Relaxed structures: RuPt

Hydrostatic pressure was applied to RuPt. The atoms and the lattice relaxed at each pressure.

RuPt (P-6m2), relaxed in AM05 (VASP):
{"group": "P-6m2", "cell": {"a": 2.733, "c": 4.359}, "sites": [["Pt", "1d", "1/3", "2/3", 0.5], ["Ru", "1a", 0, 0, 0]]}

RuPt (P-6m2), relaxed in rev-vdW-DF2 (CP2K):
{"group": "P-6m2", "cell": {"a": 2.769, "c": 4.418}, "sites": [["Pt", "1d", "1/3", "2/3", 0.5], ["Ru", "1a", 0, 0, 0]]}

RuPt (P-6m2), at 2 GPa, relaxed in r2SCAN (VASP):
{"group": "P-6m2", "cell": {"a": 2.753, "c": 4.382}, "sites": [["Pt", "1d", "1/3", "2/3", 0.5], ["Ru", "1a", 0, 0, 0]]}

RuPt (P-6m2), at 2 GPa, relaxed in PBEsol (Quantum ESPRESSO):
{"group": "P-6m2", "cell": {"a": 2.733, "c": 4.356}, "sites": [["Pt", "1d", "1/3", "2/3", 0.5], ["Ru", "1a", 0, 0, 0]]}

RuPt (P-6m2), at 2 GPa, relaxed in AM05 (VASP):
{"group": "P-6m2", "cell": {"a": 2.727, "c": 4.351}, "sites": [["Pt", "1d", "1/3", "2/3", 0.5], ["Ru", "1a", 0, 0, 0]]}

RuPt (P-6m2), at 2 GPa, relaxed in rev-vdW-DF2 (CP2K):
{"group": "P-6m2", "cell": {"a": 2.763, "c": 4.41}, "sites": [["Pt", "1d", "1/3", "2/3", 0.5], ["Ru", "1a", 0, 0, 0]]}

RuPt (P-6m2), at 4 GPa, relaxed in r2SCAN (VASP):
{"group": "P-6m2", "cell": {"a": 2.747, "c": 4.374}, "sites": [["Pt", "1d", "1/3", "2/3", 0.5], ["Ru", "1a", 0, 0, 0]]}

RuPt (P-6m2), at 4 GPa, relaxed in PBEsol (Quantum ESPRESSO):
{"group": "P-6m2", "cell": {"a": 2.727, "c": 4.349}, "sites": [["Pt", "1d", "1/3", "2/3", 0.5], ["Ru", "1a", 0, 0, 0]]}

RuPt (P-6m2), at 4 GPa, relaxed in AM05 (VASP):
{"group": "P-6m2", "cell": {"a": 2.721, "c": 4.344}, "sites": [["Pt", "1d", "1/3", "2/3", 0.5], ["Ru", "1a", 0, 0, 0]]}

RuPt (P-6m2), at 4 GPa, relaxed in rev-vdW-DF2 (CP2K):
{"group": "P-6m2", "cell": {"a": 2.756, "c": 4.402}, "sites": [["Pt", "1d", "1/3", "2/3", 0.5], ["Ru", "1a", 0, 0, 0]]}

RuPt (P-6m2), at 6 GPa, relaxed in r2SCAN (VASP):
{"group": "P-6m2", "cell": {"a": 2.741, "c": 4.367}, "sites": [["Pt", "1d", "1/3", "2/3", 0.5], ["Ru", "1a", 0, 0, 0]]}

RuPt (P-6m2), at 6 GPa, relaxed in PBEsol (Quantum ESPRESSO):
{"group": "P-6m2", "cell": {"a": 2.721, "c": 4.342}, "sites": [["Pt", "1d", "1/3", "2/3", 0.5], ["Ru", "1a", 0, 0, 0]]}

RuPt (P-6m2), at 6 GPa, relaxed in AM05 (VASP):
{"group": "P-6m2", "cell": {"a": 2.716, "c": 4.336}, "sites": [["Pt", "1d", "1/3", "2/3", 0.5], ["Ru", "1a", 0, 0, 0]]}

RuPt (P-6m2), at 6 GPa, relaxed in rev-vdW-DF2 (CP2K):
{"group": "P-6m2", "cell": {"a": 2.75, "c": 4.393}, "sites": [["Pt", "1d", "1/3", "2/3", 0.5], ["Ru", "1a", 0, 0, 0]]}

RuPt (P-6m2), at 8 GPa, relaxed in r2SCAN (VASP):
{"group": "P-6m2", "cell": {"a": 2.735, "c": 4.359}, "sites": [["Pt", "1d", "1/3", "2/3", 0.5], ["Ru", "1a", 0, 0, 0]]}

RuPt (P-6m2), at 8 GPa, relaxed in AM05 (VASP):
{"group": "P-6m2", "cell": {"a": 2.71, "c": 4.329}, "sites": [["Pt", "1d", "1/3", "2/3", 0.5], ["Ru", "1a", 0, 0, 0]]}

RuPt (P-6m2), at 8 GPa, relaxed in rev-vdW-DF2 (CP2K):
{"group": "P-6m2", "cell": {"a": 2.744, "c": 4.386}, "sites": [["Pt", "1d", "1/3", "2/3", 0.5], ["Ru", "1a", 0, 0, 0]]}
